Relaxed structures: InGa6P3Sb4

One point defect at a time was put into InGa6P3Sb4: Ga-on-P antisite (site 1 of 3); Sb-on-Ga antisite (site 1 of 6). The perfect cell has 42 atoms. Its lattice was held, and the atoms relaxed.

A neutral Ga-on-P antisite (site 1 of 3) in InGa6P3Sb4 (Cm), 42-atom cell, relaxed in r2SCAN:
42
Lattice="-6.2601 -3.6143 0 0 -7.2286 0 0 -2.4095 24.0103" pbc="T T T"
In -6.225 -10.82 0.069
In -4.173 -7.264 0.065
In -2.122 -3.592 0.069
P -6.253 -10.837 2.615
P -4.173 -7.232 2.613
P -2.093 -3.609 2.615
Ga -4.173 -9.634 3.27
Ga -2.087 -6.021 3.252
Ga 0 -2.407 3.252
Sb -4.173 -9.638 5.936
Sb -2.086 -6.025 5.924
Sb -0.001 -2.41 5.924
Ga -2.085 -8.432 6.889
Ga -4.173 -4.822 6.886
Ga -0.002 -4.818 6.889
Sb -2.086 -8.433 9.528
Sb -4.173 -4.822 9.523
Sb -0.001 -4.819 9.528
Ga -6.257 -10.843 10.506
Ga -4.173 -7.229 10.507
Ga -2.09 -3.615 10.506
Sb -6.253 -10.85 13.129
Sb -4.173 -7.226 13.131
Sb -2.094 -3.621 13.129
Ga -4.173 -9.638 14.133
Ga -2.083 -6.029 14.13
Ga -0.004 -2.415 14.13
P -4.173 -9.621 16.473
P -2.067 -6.037 16.469
P -0.02 -2.423 16.469
Ga -4.173 -4.825 17.128
Ga -2.086 -8.435 17.181
Ga -0.001 -4.821 17.181
P -2.086 -8.432 19.541
P 0 -4.818 19.541
Ga -4.173 -4.815 19.638
Ga -4.173 -7.269 20.045
Ga -0.037 -7.206 20.051
Ga -2.049 -3.591 20.051
Sb -4.173 -7.258 22.763
Sb -0.031 -7.21 22.765
Sb -2.056 -3.596 22.765

A neutral Ga-on-P antisite (site 1 of 3) in InGa6P3Sb4 (Cm), 42-atom cell, relaxed in PBEsol:
42
Lattice="-6.2345 -3.5994 0 0 -7.1989 0.0001 0 -2.3998 23.9485" pbc="T T T"
In -6.196 -10.774 0.065
In -4.156 -7.238 0.061
In -2.116 -3.575 0.065
P -6.227 -10.792 2.6
P -4.156 -7.201 2.597
P -2.085 -3.593 2.6
Ga -4.156 -9.593 3.245
Ga -2.078 -5.995 3.224
Ga 0 -2.396 3.224
Sb -4.156 -9.598 5.906
Sb -2.077 -6 5.892
Sb -0.001 -2.4 5.892
Ga -2.076 -8.397 6.867
Ga -4.156 -4.803 6.864
Ga -0.003 -4.798 6.867
Sb -2.077 -8.399 9.5
Sb -4.156 -4.803 9.494
Sb -0.001 -4.799 9.5
Ga -6.231 -10.799 10.488
Ga -4.156 -7.2 10.49
Ga -2.082 -3.6 10.488
Sb -6.227 -10.806 13.104
Sb -4.156 -7.197 13.106
Sb -2.086 -3.607 13.104
Ga -4.156 -9.6 14.119
Ga -2.074 -6.005 14.116
Ga -0.004 -2.405 14.115
P -4.156 -9.584 16.457
P -2.06 -6.012 16.453
P -0.018 -2.413 16.453
Ga -2.078 -8.401 17.137
Ga -4.156 -4.806 17.102
Ga -0.001 -4.801 17.137
P -2.078 -8.398 19.499
P 0 -4.798 19.499
Ga -4.156 -4.795 19.61
Ga -4.156 -7.246 19.98
Ga -0.043 -7.173 19.987
Ga -2.035 -3.573 19.987
Sb -4.156 -7.23 22.688
Sb -0.033 -7.179 22.691
Sb -2.045 -3.58 22.691

A neutral Sb-on-Ga antisite (site 1 of 6) in InGa6P3Sb4 (Cm), 42-atom cell, relaxed in r2SCAN:
42
Lattice="-6.2601 -3.6143 0 0 -7.2286 0 0 -2.4095 24.0103" pbc="T T T"
In -6.246 -10.836 0.083
In -4.187 -7.222 0.083
In -2.087 -3.631 0.078
P -4.165 -7.233 2.617
P -0.008 -7.233 2.617
P -2.087 -3.604 2.613
Ga -4.175 -9.64 3.278
Ga -6.259 -6.026 3.278
Ga -2.087 -6.019 3.278
Sb -4.173 -9.643 5.936
Sb -2.087 -6.017 5.936
Sb -0.001 -2.414 5.936
Ga -6.255 -8.437 6.903
Ga -2.087 -8.428 6.895
Ga -4.178 -4.823 6.903
Sb -6.253 -8.438 9.539
Sb -2.087 -8.424 9.533
Sb -4.181 -4.823 9.539
Ga -4.172 -7.229 10.52
Ga -0.001 -7.229 10.52
Ga -2.087 -3.613 10.476
Sb -2.087 -3.613 13.099
Sb -4.173 -7.228 13.155
Sb 0 -7.228 13.155
Ga -4.155 -9.648 14.11
Ga -2.087 -6.002 14.109
Ga -0.018 -2.42 14.11
P -4.14 -9.657 16.464
P -2.087 -5.985 16.464
P -0.033 -2.429 16.464
Ga -6.206 -8.464 17.121
Ga -2.087 -8.37 17.12
Ga -4.228 -4.85 17.121
P -5.982 -8.594 19.486
P -2.087 -8.11 19.484
P -4.452 -4.979 19.486
Sb -2.087 -3.614 19.932
Ga -4.173 -7.228 20.17
Ga 0 -7.228 20.17
Sb -6.259 -10.845 22.817
Sb -4.174 -7.231 22.817
Sb -2.087 -3.614 22.791

A neutral Sb-on-Ga antisite (site 1 of 6) in InGa6P3Sb4 (Cm), 42-atom cell, relaxed in PBEsol:
42
Lattice="-6.2345 -3.5994 0 0 -7.1989 0.0001 0 -2.3998 23.9485" pbc="T T T"
In -6.225 -10.794 0.085
In -4.166 -7.195 0.085
In -2.078 -3.61 0.081
P -4.147 -7.204 2.61
P -0.009 -7.204 2.61
P -2.078 -3.588 2.605
Ga -4.159 -9.6 3.259
Ga -6.232 -6.001 3.259
Ga -2.078 -5.992 3.259
Sb -4.156 -9.603 5.911
Sb -2.078 -5.991 5.911
Sb 0 -2.405 5.911
Ga -6.229 -8.402 6.886
Ga -2.078 -8.393 6.874
Ga -4.161 -4.803 6.885
Sb -6.226 -8.404 9.513
Sb -2.078 -8.388 9.505
Sb -4.165 -4.805 9.513
Ga -2.078 -3.597 10.45
Ga -4.155 -7.2 10.501
Ga -0.001 -7.2 10.501
Sb -4.156 -7.199 13.128
Sb 0 -7.199 13.128
Sb -2.078 -3.599 13.065
Ga -4.136 -9.61 14.085
Ga -2.078 -5.975 14.084
Ga -0.02 -2.411 14.085
P -4.123 -9.619 16.436
P -2.078 -5.959 16.435
P -0.034 -2.42 16.436
Ga -6.184 -8.428 17.076
Ga -2.078 -8.34 17.074
Ga -4.206 -4.828 17.076
P -5.963 -8.556 19.438
P -2.078 -8.084 19.435
P -4.428 -4.956 19.438
Sb -2.078 -3.599 19.86
Ga -4.156 -7.199 20.118
Ga 0 -7.199 20.118
Sb -2.078 -3.599 22.717
Sb -6.234 -10.801 22.756
Sb -4.157 -7.201 22.756
